Crystal record: SmNdFe4Co13 (R3m)

The starting structure is Materials Project mp-1220100.

VASP relaxed the atoms and the lattice in PBE, with PBE PAW potentials (Fe_pv, Co, Nd_3, Sm_3), a 520 eV cutoff, Gaussian smearing of 0.1 eV and 4×4×4 k-points along the computed cell's own vectors. The spins are collinear and spin–orbit coupling is left out, so no moment has an orbital part. An atom's moment is the part within a sphere round it, so the atoms' moments needn't add up to the cell's. In a test, such moments on V to Ni lay typically 0.2 to 0.4 μB from measured ordered moments.

Computing times, on virtual CPUs of a shared Intel Xeon server
Method | k-points | Work | Runs | Total CPU time
PBE (VASP) | 4×4×4 | 1 cell of 19 atoms, relaxed | 2 | 47 min
A total includes any relaxation, mostly from another method's geometry, and further runs for band edges, spin states, other properties or references, whose cells and meshes can differ.

The 4f electrons of Nd are frozen in the core, as in Nd³⁺, so no computed moment includes theirs. By Hund's rules the free ion has 3.27 μB, from spin and orbit together, and a crystal's field can lower that. The 4f electrons of Sm are frozen in the core, as in Sm³⁺, so no computed moment includes theirs. By Hund's rules the free ion has 0.71 μB, from spin and orbit together, and a crystal's field can lower that. The PBE formation energy is against the pure elements, each relaxed by the same method, and has no fitted corrections. In a test on known compounds, such values lay typically 0.05 eV per atom from measured enthalpies, and over 0.18 in one case of ten. It doesn't show whether the crystal is stable against other compounds.

The crystal is trigonal, R3m (No. 160, hexagonal axes), with a = 8.387 Å, c = 12.265 Å. These and the sites are of the conventional cell, and the computed one has 19 atoms.

Element | Site | Position | Spin moment in PBE, without the 4f electrons of Nd and Sm (μB)
Fe | 9b | 0.3291, 0.1645, 0.1664 | 2.41
Fe | 3a | 0, 0, 0.9066 | 2.68
Co | 18c | 0.3805, 0.0471, 0.3333 | 1.54
Co | 9b | 0.5013, 0.0026, 0.1557 | 1.54
Co | 9b | 0.1673, 0.3347, 0.1770 | 1.51
Co | 3a | 0, 0, 0.0958 | 1.58
Nd | 3a | 0, 0, 0.3434 | −0.26
Sm | 3a | 0, 0, 0.6569 | −0.27

Net spin moment of the 19-atom cell, without the 4f electrons of Nd and Sm: PBE gives 28.47 μB
Formation energy: PBE gives −0.066 eV/atom
Volume: PBE gives 13.11 Å³ per atom

In PBE the state given has parallel spins, and no gap or one of under 0.1 eV. Its spins started with sizes of 3 μB on Fe and 2.5 μB on Co. The crystal was relaxed from a start with parallel spins. No other order was tried, so the true one is left open. The relaxation kept the symmetry of the atoms and their starting spins. Any distortions of under 0.02 Å were then averaged out.